Relaxed structures: Be2SnPbPAs3

In Be2SnPbPAs3, every Pb atom was replaced by Si or Ge. Each began in the structure of Be2SnPbPAs3, and the atoms and the lattice relaxed within its symmetry.

Be2SnSiPAs3 (P1), relaxed in PBEsol (VASP):
8
Lattice="6.0512 -2.7066 -0.0142 6.0459 2.6947 -0.0198 -2.3939 -0.0026 4.8377" pbc="T T T"
Sn 4.236 -0.077 0.624
As 8.311 -1.287 1.338
Be 0.56 -0.004 1.841
P 4.879 -1.57 2.54
Be 9.146 -0.009 2.971
As 7.298 1.188 3.373
Si 5.462 -0.087 4.177
As 3.773 1.497 4.754

Be2SnSiPAs3 (P1), relaxed in r2SCAN (VASP):
8
Lattice="6.0722 -2.7181 -0.0166 6.0669 2.7061 -0.0221 -2.404 -0.0025 4.8596" pbc="T T T"
Sn 4.251 -0.076 0.624
As 8.35 -1.292 1.321
Be 0.565 -0.005 1.848
P 4.893 -1.559 2.549
Be 9.174 -0.01 2.981
As 7.313 1.194 3.405
Si 5.479 -0.086 4.194
As 3.783 1.484 4.772

Be2SnGePAs3 (P1), relaxed in PBEsol (VASP):
8
Lattice="6.1047 -2.7215 -0.0036 6.1008 2.7129 -0.0069 -2.4059 -0.0013 4.8677" pbc="T T T"
Sn 4.275 -0.077 0.635
As 8.397 -1.328 1.408
Be 0.565 -0.004 1.853
P 4.918 -1.611 2.522
Be 9.236 -0.006 3.008
As 7.409 1.236 3.393
Ge 5.522 -0.083 4.222
As 3.777 1.543 4.814

Be2SnGePAs3 (P1), relaxed in r2SCAN (VASP):
8
Lattice="6.1251 -2.7338 -0.007 6.1214 2.7254 -0.0099 -2.4165 -0.001 4.8914" pbc="T T T"
Sn 4.289 -0.076 0.635
As 8.434 -1.334 1.392
Be 0.569 -0.004 1.861
P 4.932 -1.601 2.531
Be 9.263 -0.007 3.017
As 7.424 1.243 3.425
Ge 5.538 -0.082 4.24
As 3.785 1.532 4.835

Be2SnGePAs3 (P1), held on the lattice of Be2SnPbPAs3, relaxed in HSE06 (VASP):
8
Lattice="6.2675 -2.7904 -0.0017 6.2684 2.7925 0.0003 -2.4672 0.0014 5.0071" pbc="T T T"
Sn 4.392 -0.074 0.655
As 8.646 -1.359 1.417
Be 0.587 -0.001 1.908
P 5.049 -1.611 2.593
Be 9.485 0.003 3.103
As 7.599 1.285 3.541
Ge 5.673 -0.075 4.348
As 3.877 1.553 4.961

Be2SnGePAs3 (P1), held on the lattice of Be2SnPbPAs3, relaxed in PBEsol (VASP):
8
Lattice="6.2701 -2.7844 0.0053 6.2704 2.7852 0.0089 -2.462 0.0031 4.9952" pbc="T T T"
Sn 4.393 -0.075 0.659
As 8.641 -1.355 1.444
Be 0.584 0.001 1.906
P 5.056 -1.624 2.597
Be 9.497 0.005 3.107
As 7.614 1.279 3.524
Ge 5.682 -0.076 4.348
As 3.887 1.569 4.957

Be2SnGePAs3 (P1), held on the lattice of Be2SnPbPAs3, relaxed in r2SCAN (VASP):
8
Lattice="6.2944 -2.802 0.0004 6.2953 2.8041 0.003 -2.4759 0.0019 5.0277" pbc="T T T"
Sn 4.41 -0.074 0.658
As 8.683 -1.363 1.426
Be 0.587 0.001 1.918
P 5.072 -1.616 2.607
Be 9.53 0.004 3.119
As 7.633 1.289 3.559
Ge 5.701 -0.075 4.37
As 3.897 1.558 4.983
